Sr3BrCl5 (Amm2)

Sr3BrCl5 was built from BaBr2 (P-62m) by replacing 83.3% of the Br by Cl in an ordered pattern, then replacing Ba by Sr.

How was it computed?
Our DFT code relaxed the cell in r2SCAN, with our DFT code's soft PAW datasets, plane waves to 500 eV, Gaussian smearing of 0.02 eV. That geometry also served for the hybrid HSE06 (VASP). A copy was also relaxed with PBEsol (our DFT code).

Computing times, on virtual CPUs of a shared AMD EPYC server
Method | k-points | One run
r2SCAN (our DFT code) | 4×4×5 | 43 s on 1 CPU
PBEsol (our DFT code) | 4×4×5 | 26 s on 1 CPU
MS2 (VASP) | 4×4×5 | not given
DD-RSH-CAM (our DFT code) | 2×2×3 | 65 s on 1 CPU
HSE06 (VASP) | 3×3×4 | not given
HSE06+BSE (VASP) | 3×3×5 | not given
One run is the wall time to compute the 9-atom cell from scratch, at fixed geometry with those k-points, plus any analysis of its bands, orbitals and charges, which differs between methods. One run of DD-RSH-CAM (our DFT code) leaves out the run for its permittivity. Semilocal runs correct the energies, forces and stresses of HSE06 (VASP) for a coarse k-mesh, and a single run's time leaves them out. The time of a method with +BSE in its name includes its semilocal bands and screening, but not the run whose gap it borrows.

The formation energy's elemental references include the Br2 molecule. The HSE06 k-mesh is coarse, which can put its gap about 0.05 eV off.

Where are the atoms?
{"space_group": "Amm2 (No. 38)", "abc_angstrom": [4.529, 12.971, 8.361], "angles": [90, 90, 90], "sites": [["Cl", "4d", 0, 0.2136, 0.1649], ["Cl", "2a", 0, 0, 0.6024], ["Cl", "4e", 0.5, 0.3696, 0.3733], ["Br", "2b", 0.5, 0, 0.2655], ["Sr", "2a", 0, 0, 0.9954], ["Sr", "4e", 0.5, 0.332, 0.0302]]}

What does the calculation predict?
Property | r2SCAN | HSE06 | PBEsol
Band gap (eV) | 5.54 | 6.24 | 4.81
Formation energy (eV/atom) | −2.775 | n/a | −2.500
Volume per atom (Å³) | 27.29 | n/a | 26.19
Mean static permittivity | 9.2 | n/a | 9.8
Bulk modulus (GPa) | n/a | n/a | 28
Harmonic-mean electron mass (m_e) | 0.598 | 0.485 | 0.548

In r2SCAN the gap is nearly direct; the valence edge is mainly Cl p and Br p; the conduction edge is mainly Sr d. The hybrid DD-RSH-CAM in our DFT code disagrees on the band gap, giving 7.87 eV. Excitons were added by the Bethe-Salpeter equation (HSE06+BSE, in VASP), on PBEsol bands moved rigidly to the gap of HSE06. The equation's k-mesh and limited bands can put its refractive index 5% off, or 10% near the absorption edge. HSE06's gap is often 1 to 3 eV too narrow in a wide-gap crystal, and about 1 eV in a thin film, which puts the excitons too low by as much, and an index up to 15% too high. In HSE06+BSE, the mean refractive index at 589 nm is 1.95.

What is known of its stability?
At 0 K, r2SCAN finds no imaginary vibration at the zone centre.